Relaxed structures: Cs3Rb3Bi2

Biaxial strain was applied to Cs3Rb3Bi2 in the (0001) plane. Positive strain is tensile. The atoms and the rest of the lattice relaxed, so that the only stress is the imposed one.

Cs3Rb3Bi2 (P3m1), relaxed in r2SCAN (VASP):
{"group": "P3m1", "cell": {"a": 6.535, "c": 11.936}, "sites": [["Bi", "1a", 0, 0, 0.6725], ["Bi", "1b", "1/3", "2/3", 0.165], ["Cs", "1a", 0, 0, 0.0028], ["Cs", "1a", 0, 0, 0.3347], ["Cs", "1b", "1/3", "2/3", 0.5043], ["Rb", "1b", "1/3", "2/3", 0.8383], ["Rb", "1c", "2/3", "1/3", 0.1608], ["Rb", "1c", "2/3", "1/3", 0.6756]]}

Cs3Rb3Bi2 (P3m1), -1.6% biaxial strain in the (0001) plane, relaxed in HSE06 (VASP):
{"group": "P3m1", "cell": {"a": 6.451, "c": 12.041}, "sites": [["Bi", "1a", 0, 0, 0.6722], ["Bi", "1b", "1/3", "2/3", 0.1651], ["Cs", "1a", 0, 0, 0.0017], ["Cs", "1a", 0, 0, 0.334], ["Cs", "1b", "1/3", "2/3", 0.5047], ["Rb", "1b", "1/3", "2/3", 0.8378], ["Rb", "1c", "2/3", "1/3", 0.1616], ["Rb", "1c", "2/3", "1/3", 0.6767]]}

Cs3Rb3Bi2 (P3m1), -1.6% biaxial strain in the (0001) plane, relaxed in PBEsol (VASP):
{"group": "P3m1", "cell": {"a": 6.336, "c": 11.806}, "sites": [["Bi", "1a", 0, 0, 0.6722], ["Bi", "1b", "1/3", "2/3", 0.1659], ["Cs", "1a", 0, 0, 0.0026], ["Cs", "1a", 0, 0, 0.3347], ["Cs", "1b", "1/3", "2/3", 0.504], ["Rb", "1b", "1/3", "2/3", 0.8381], ["Rb", "1c", "2/3", "1/3", 0.1618], ["Rb", "1c", "2/3", "1/3", 0.6747]]}

Cs3Rb3Bi2 (P3m1), -1.6% biaxial strain in the (0001) plane, relaxed in r2SCAN (VASP):
{"group": "P3m1", "cell": {"a": 6.431, "c": 12.012}, "sites": [["Bi", "1a", 0, 0, 0.6733], ["Bi", "1b", "1/3", "2/3", 0.1654], ["Cs", "1a", 0, 0, 0.0032], ["Cs", "1a", 0, 0, 0.3344], ["Cs", "1b", "1/3", "2/3", 0.5047], ["Rb", "1b", "1/3", "2/3", 0.8374], ["Rb", "1c", "2/3", "1/3", 0.1603], ["Rb", "1c", "2/3", "1/3", 0.6752]]}

Cs3Rb3Bi2 (P3m1), -0.8% biaxial strain in the (0001) plane, relaxed in HSE06 (VASP):
{"group": "P3m1", "cell": {"a": 6.504, "c": 12.0}, "sites": [["Bi", "1a", 0, 0, 0.6719], ["Bi", "1b", "1/3", "2/3", 0.165], ["Cs", "1a", 0, 0, 0.0015], ["Cs", "1a", 0, 0, 0.3343], ["Cs", "1b", "1/3", "2/3", 0.5043], ["Rb", "1b", "1/3", "2/3", 0.8384], ["Rb", "1c", "2/3", "1/3", 0.1617], ["Rb", "1c", "2/3", "1/3", 0.6767]]}

Cs3Rb3Bi2 (P3m1), -0.8% biaxial strain in the (0001) plane, relaxed in PBEsol (VASP):
{"group": "P3m1", "cell": {"a": 6.387, "c": 11.768}, "sites": [["Bi", "1a", 0, 0, 0.6718], ["Bi", "1b", "1/3", "2/3", 0.1657], ["Cs", "1a", 0, 0, 0.0024], ["Cs", "1a", 0, 0, 0.3348], ["Cs", "1b", "1/3", "2/3", 0.5037], ["Rb", "1b", "1/3", "2/3", 0.8385], ["Rb", "1c", "2/3", "1/3", 0.162], ["Rb", "1c", "2/3", "1/3", 0.675]]}

Cs3Rb3Bi2 (P3m1), -0.8% biaxial strain in the (0001) plane, relaxed in r2SCAN (VASP):
{"group": "P3m1", "cell": {"a": 6.483, "c": 11.973}, "sites": [["Bi", "1a", 0, 0, 0.6729], ["Bi", "1b", "1/3", "2/3", 0.1652], ["Cs", "1a", 0, 0, 0.003], ["Cs", "1a", 0, 0, 0.3345], ["Cs", "1b", "1/3", "2/3", 0.5045], ["Rb", "1b", "1/3", "2/3", 0.8378], ["Rb", "1c", "2/3", "1/3", 0.1606], ["Rb", "1c", "2/3", "1/3", 0.6754]]}

Cs3Rb3Bi2 (P3m1), +0.8% biaxial strain in the (0001) plane, relaxed in HSE06 (VASP):
{"group": "P3m1", "cell": {"a": 6.609, "c": 11.926}, "sites": [["Bi", "1a", 0, 0, 0.6713], ["Bi", "1b", "1/3", "2/3", 0.1649], ["Cs", "1a", 0, 0, 0.001], ["Cs", "1a", 0, 0, 0.3349], ["Cs", "1b", "1/3", "2/3", 0.5037], ["Rb", "1b", "1/3", "2/3", 0.8396], ["Rb", "1c", "2/3", "1/3", 0.1619], ["Rb", "1c", "2/3", "1/3", 0.6766]]}

Cs3Rb3Bi2 (P3m1), +0.8% biaxial strain in the (0001) plane, relaxed in PBEsol (VASP):
{"group": "P3m1", "cell": {"a": 6.49, "c": 11.701}, "sites": [["Bi", "1a", 0, 0, 0.6712], ["Bi", "1b", "1/3", "2/3", 0.1654], ["Cs", "1a", 0, 0, 0.0019], ["Cs", "1a", 0, 0, 0.3352], ["Cs", "1b", "1/3", "2/3", 0.5033], ["Rb", "1b", "1/3", "2/3", 0.8394], ["Rb", "1c", "2/3", "1/3", 0.1622], ["Rb", "1c", "2/3", "1/3", 0.6753]]}

Cs3Rb3Bi2 (P3m1), +0.8% biaxial strain in the (0001) plane, relaxed in r2SCAN (VASP):
{"group": "P3m1", "cell": {"a": 6.587, "c": 11.903}, "sites": [["Bi", "1a", 0, 0, 0.6722], ["Bi", "1b", "1/3", "2/3", 0.1649], ["Cs", "1a", 0, 0, 0.0026], ["Cs", "1a", 0, 0, 0.3348], ["Cs", "1b", "1/3", "2/3", 0.5041], ["Rb", "1b", "1/3", "2/3", 0.8387], ["Rb", "1c", "2/3", "1/3", 0.161], ["Rb", "1c", "2/3", "1/3", 0.6757]]}

Cs3Rb3Bi2 (P3m1), +1.6% biaxial strain in the (0001) plane, relaxed in HSE06 (VASP):
{"group": "P3m1", "cell": {"a": 6.661, "c": 11.894}, "sites": [["Bi", "1a", 0, 0, 0.6709], ["Bi", "1b", "1/3", "2/3", 0.1649], ["Cs", "1a", 0, 0, 0.0007], ["Cs", "1a", 0, 0, 0.3352], ["Cs", "1b", "1/3", "2/3", 0.5034], ["Rb", "1b", "1/3", "2/3", 0.8402], ["Rb", "1c", "2/3", "1/3", 0.1621], ["Rb", "1c", "2/3", "1/3", 0.6765]]}

Cs3Rb3Bi2 (P3m1), +1.6% biaxial strain in the (0001) plane, relaxed in PBEsol (VASP):
{"group": "P3m1", "cell": {"a": 6.542, "c": 11.671}, "sites": [["Bi", "1a", 0, 0, 0.6709], ["Bi", "1b", "1/3", "2/3", 0.1654], ["Cs", "1a", 0, 0, 0.0016], ["Cs", "1a", 0, 0, 0.3354], ["Cs", "1b", "1/3", "2/3", 0.5031], ["Rb", "1b", "1/3", "2/3", 0.8399], ["Rb", "1c", "2/3", "1/3", 0.1623], ["Rb", "1c", "2/3", "1/3", 0.6753]]}

Cs3Rb3Bi2 (P3m1), +1.6% biaxial strain in the (0001) plane, relaxed in r2SCAN (VASP):
{"group": "P3m1", "cell": {"a": 6.64, "c": 11.872}, "sites": [["Bi", "1a", 0, 0, 0.6718], ["Bi", "1b", "1/3", "2/3", 0.1648], ["Cs", "1a", 0, 0, 0.0024], ["Cs", "1a", 0, 0, 0.335], ["Cs", "1b", "1/3", "2/3", 0.5039], ["Rb", "1b", "1/3", "2/3", 0.8391], ["Rb", "1c", "2/3", "1/3", 0.1611], ["Rb", "1c", "2/3", "1/3", 0.6757]]}

Cs3Rb3Bi2 (P3m1), +1.6% biaxial strain in the (0001) plane, other dimensions held, relaxed in HSE06 (VASP):
{"group": "P3m1", "cell": {"a": 6.661, "c": 11.961}, "sites": [["Bi", "1a", 0, 0, 0.671], ["Bi", "1b", "1/3", "2/3", 0.1649], ["Cs", "1a", 0, 0, 0.0006], ["Cs", "1a", 0, 0, 0.335], ["Cs", "1b", "1/3", "2/3", 0.5036], ["Rb", "1b", "1/3", "2/3", 0.8402], ["Rb", "1c", "2/3", "1/3", 0.162], ["Rb", "1c", "2/3", "1/3", 0.6765]]}

Cs3Rb3Bi2 (P3m1), +1.6% biaxial strain in the (0001) plane, other dimensions held, relaxed in PBEsol (VASP):
{"group": "P3m1", "cell": {"a": 6.542, "c": 11.733}, "sites": [["Bi", "1a", 0, 0, 0.671], ["Bi", "1b", "1/3", "2/3", 0.1654], ["Cs", "1a", 0, 0, 0.0015], ["Cs", "1a", 0, 0, 0.3353], ["Cs", "1b", "1/3", "2/3", 0.5031], ["Rb", "1b", "1/3", "2/3", 0.84], ["Rb", "1c", "2/3", "1/3", 0.1623], ["Rb", "1c", "2/3", "1/3", 0.6753]]}

Cs3Rb3Bi2 (P3m1), +1.6% biaxial strain in the (0001) plane, other dimensions held, relaxed in r2SCAN (VASP):
{"group": "P3m1", "cell": {"a": 6.64, "c": 11.936}, "sites": [["Bi", "1a", 0, 0, 0.6718], ["Bi", "1b", "1/3", "2/3", 0.1648], ["Cs", "1a", 0, 0, 0.0022], ["Cs", "1a", 0, 0, 0.3348], ["Cs", "1b", "1/3", "2/3", 0.5039], ["Rb", "1b", "1/3", "2/3", 0.8392], ["Rb", "1c", "2/3", "1/3", 0.1613], ["Rb", "1c", "2/3", "1/3", 0.6758]]}
